Relaxed structures: Si2GeSn

The amount of Mg in Si2GeSn was varied, by putting it in place of one Sn atom in cells of 36 and 16 atoms. In each cell the atoms and the lattice relaxed.

Mg substituting for Sn in Si2GeSn (P3m1), 11.1% Mg, relaxed in PBEsol:
{"group": "R3m", "cell": {"a": 11.976, "c": 20.528}, "sites": [["Ge", "9b", 0.1952, 0.0976, 0.8536], ["Ge", "9b", 0.2198, 0.4396, 0.192], ["Ge", "9b", 0.2202, 0.4403, 0.8643], ["Mg", "3a", 0, 0, 0.9299], ["Si", "3a", 0, 0, 0.0512], ["Si", "3a", 0, 0, 0.3743], ["Si", "3a", 0, 0, 0.7013], ["Si", "9b", 0.2215, 0.443, 0.0744], ["Si", "9b", 0.222, 0.4441, 0.4046], ["Si", "9b", 0.2221, 0.4442, 0.7477], ["Si", "18c", 0.0035, 0.3353, 0.7063], ["Sn", "3a", 0, 0, 0.2478], ["Sn", "3a", 0, 0, 0.5745], ["Sn", "18c", 0.0138, 0.3395, 0.5789]]}

Mg substituting for Sn in Si2GeSn (P3m1), 25% Mg, relaxed in PBEsol:
16
Lattice="-3.388 -6.9643 1.9364 3.3709 -6.9643 -1.9659 6.793 0.0172 3.9614" pbc="T T T"
Si 2.296 -10.801 -0.036
Ge 4.512 -7.48 0.011
Sn 2.14 -6.473 0.022
Si 2.209 -3.836 0.034
Ge 8.172 -7.616 1.753
Si 1.123 -10.18 1.945
Sn -1.051 -6.473 1.865
Si 5.648 -10.531 1.978
Si 5.661 -3.93 2.001
Si 1.14 -2.925 1.975
Ge 1.217 -7.791 2.108
Sn 5.729 -6.576 2.118
Mg 2.149 -6.038 3.723
Si 4.573 -3.031 3.941
Si 4.498 -9.995 3.965
Ge 4.191 -7.616 4.051
